Relaxed structures: In3Ga2AlAs6

In In3Ga2AlAs6, one As atom in 12 (site 2 of 3) was replaced by Si or Ge. All runs used one cell of 24 atoms, in which the atoms and the lattice relaxed.

Si substituting for As (site 2 of 3) in In3Ga2AlAs6 (P-4m2), 1 in 12, relaxed in PBEsol (VASP):
24
Lattice="-4.1255 4.1149 0 -4.1255 -4.1149 0 4.1255 0 17.881" pbc="T T T"
Al -2.064 -2.057 0.004
Al -2.061 2.057 0.004
As -4.125 -2.057 1.372
As -4.125 2.057 1.372
In -4.125 0 2.978
In 0 0 2.978
As -6.188 0 4.585
As -2.063 0 4.585
Ga -2.061 -2.057 5.955
Ga -2.064 2.057 5.955
As -4.125 -2.057 7.323
As -4.125 2.057 7.333
In -4.125 -0.004 8.938
In 0 0.004 8.938
As -2.063 0 10.55
As 2.063 0 10.55
Ga -2.1 -2.057 11.948
Ga -2.026 2.057 11.948
As 0 -2.057 13.287
Si 0 2.057 13.258
In -4.125 -0.061 14.894
In 0 0.061 14.894
As -2.063 0 16.519
As 2.063 0 16.519

Ge substituting for As (site 2 of 3) in In3Ga2AlAs6 (P-4m2), 1 in 12, relaxed in PBEsol (VASP):
24
Lattice="-4.1306 4.1179 0 -4.1306 -4.1179 0 4.1306 0 17.9182" pbc="T T T"
Al -2.062 -2.059 0.021
Al -2.069 2.059 0.021
As -4.131 -2.059 1.38
As -4.131 2.059 1.39
In -4.131 -0.004 2.991
In 0 0.004 2.991
As -6.196 0 4.594
As -2.065 0 4.594
Ga -2.06 -2.059 5.962
Ga -2.071 2.059 5.962
As -4.131 -2.059 7.322
As -4.131 2.059 7.344
In -4.131 -0.012 8.94
In 0 0.012 8.94
As -2.065 0 10.554
As 2.065 0 10.554
Ga -2.078 -2.059 11.945
Ga -2.053 2.059 11.945
As 0 -2.059 13.319
Ge 0 2.059 13.284
In -4.131 -0.043 14.951
In 0 0.043 14.951
As -2.065 0 16.573
As 2.065 0 16.573
